Relaxed structures: RhPt8Pd2

Films of RhPt8Pd2 with (100) faces were cut to different thicknesses. Each has the bulk's composition, and bare surfaces. Indices refer to the conventional cell of the ordered crystal (C2/m). The in-plane lattice was held at the bulk's, and all atoms relaxed.

The (100) surface of RhPt8Pd2 (C2/m), 6.8 Å film, relaxed in r2SCAN:
11
Lattice="3.9119 0 0 0 6.2004 0 0 0 19.168" pbc="T T F"
Pd 0 5 6.604
Pt 1.956 0.592 7.237
Pt 0 2.373 7.715
Pt 1.956 4.214 8.256
Pt 0 6.184 9.04
Rh 1.956 1.865 9.584
Pt 0 3.747 10.128
Pt 1.956 5.717 10.912
Pt 0 1.357 11.453
Pt 1.956 3.138 11.931
Pd 0 4.931 12.563

The (100) surface of RhPt8Pd2 (C2/m), 6.8 Å film, relaxed in PBEsol:
11
Lattice="3.8911 0 0 0 6.1623 0 0 0 19.168" pbc="T T F"
Pd 0 4.97 6.631
Pt 1.946 0.593 7.244
Pt 0 2.372 7.727
Pt 1.946 4.204 8.271
Pt 0 6.153 9.039
Rh 1.946 1.854 9.584
Pt 0 3.716 10.129
Pt 1.946 5.666 10.897
Pt 0 1.335 11.441
Pt 1.946 3.114 11.924
Pd 0 4.899 12.537

The (100) surface of RhPt8Pd2 (C2/m), 13.6 Å film, relaxed in r2SCAN:
22
Lattice="3.9119 0 0 0 6.2004 0 0 0 25.9488" pbc="T T F"
Pd 0 4.992 6.566
Pt 1.956 0.585 7.219
Pt 0 2.373 7.698
Pt 1.956 4.187 8.222
Pt 0 6.178 8.984
Rh 1.956 1.889 9.59
Pt 0 3.741 10.16
Pt 1.956 5.613 10.784
Pt 0 1.269 11.408
Pt 1.956 3.102 12.031
Pd 0 4.97 12.657
Pd 1.956 0.626 13.292
Pt 0 2.493 13.918
Pt 1.956 4.327 14.541
Pt 0 6.183 15.165
Pt 1.956 1.854 15.789
Rh 0 3.707 16.359
Pt 1.956 5.618 16.965
Pt 0 1.408 17.727
Pt 1.956 3.223 18.25
Pt 0 5.011 18.73
Pd 1.956 0.604 19.383

The (100) surface of RhPt8Pd2 (C2/m), 13.6 Å film, relaxed in PBEsol:
22
Lattice="3.8911 0 0 0 6.1623 0 0 0 25.9488" pbc="T T F"
Pd 0 4.967 6.618
Pt 1.946 0.593 7.25
Pt 0 2.379 7.732
Pt 1.946 4.187 8.263
Pt 0 6.156 9.011
Rh 1.946 1.883 9.609
Pt 0 3.718 10.182
Pt 1.946 5.575 10.801
Pt 0 1.259 11.421
Pt 1.946 3.087 12.041
Pd 0 4.94 12.662
Pd 1.946 0.621 13.287
Pt 0 2.474 13.907
Pt 1.946 4.302 14.528
Pt 0 6.148 15.148
Pt 1.946 1.843 15.767
Rh 0 3.679 16.339
Pt 1.946 5.568 16.938
Pt 0 1.374 17.686
Pt 1.946 3.182 18.216
Pt 0 4.968 18.699
Pd 1.946 0.594 19.331

The (100) surface of RhPt8Pd2 (C2/m), 20.3 Å film, relaxed in r2SCAN:
33
Lattice="3.9119 0 0 0 6.2004 0 0 0 32.7295" pbc="T T F"
Pd 0 4.977 6.546
Pt 1.956 0.57 7.2
Pt 0 2.359 7.674
Pt 1.956 4.172 8.2
Pt 0 6.166 8.961
Rh 1.956 1.879 9.572
Pt 0 3.731 10.14
Pt 1.956 5.598 10.76
Pt 0 1.257 11.382
Pt 1.956 3.094 12.014
Pd 0 4.966 12.634
Pd 1.956 0.621 13.258
Pt 0 2.496 13.898
Pt 1.956 4.334 14.52
Pt 0 6.169 15.133
Pt 1.956 1.863 15.732
Rh 0 3.73 16.365
Pt 1.956 5.598 16.998
Pt 0 1.292 17.596
Pt 1.956 3.127 18.209
Pt 0 4.965 18.831
Pd 1.956 0.639 19.471
Pd 0 2.495 20.095
Pt 1.956 4.367 20.715
Pt 0 0.003 21.348
Pt 1.956 1.863 21.97
Pt 0 3.73 22.59
Rh 1.956 5.581 23.157
Pt 0 1.295 23.768
Pt 1.956 3.289 24.529
Pt 0 5.102 25.056
Pt 1.956 0.69 25.53
Pd 0 2.484 26.184

The (100) surface of RhPt8Pd2 (C2/m), 20.3 Å film, relaxed in PBEsol:
33
Lattice="3.8911 0 0 0 6.1623 0 0 0 32.7295" pbc="T T F"
Pd 0 4.964 6.619
Pt 1.946 0.591 7.252
Pt 0 2.378 7.731
Pt 1.946 4.185 8.265
Pt 0 6.155 9.011
Rh 1.946 1.883 9.612
Pt 0 3.719 10.183
Pt 1.946 5.574 10.8
Pt 0 1.26 11.418
Pt 1.946 3.089 12.044
Pd 0 4.945 12.661
Pd 1.946 0.626 13.279
Pt 0 2.484 13.911
Pt 1.946 4.315 14.531
Pt 0 6.143 15.138
Pt 1.946 1.858 15.74
Rh 0 3.708 16.365
Pt 1.946 5.557 16.99
Pt 0 1.272 17.591
Pt 1.946 3.101 18.199
Pt 0 4.931 18.819
Pd 1.946 0.627 19.451
Pd 0 2.47 20.068
Pt 1.946 4.326 20.685
Pt 0 6.155 21.312
Pt 1.946 1.841 21.929
Pt 0 3.696 22.547
Rh 1.946 5.532 23.118
Pt 0 1.26 23.719
Pt 1.946 3.23 24.465
Pt 0 5.037 24.998
Pt 1.946 0.662 25.477
Pd 0 2.451 26.11
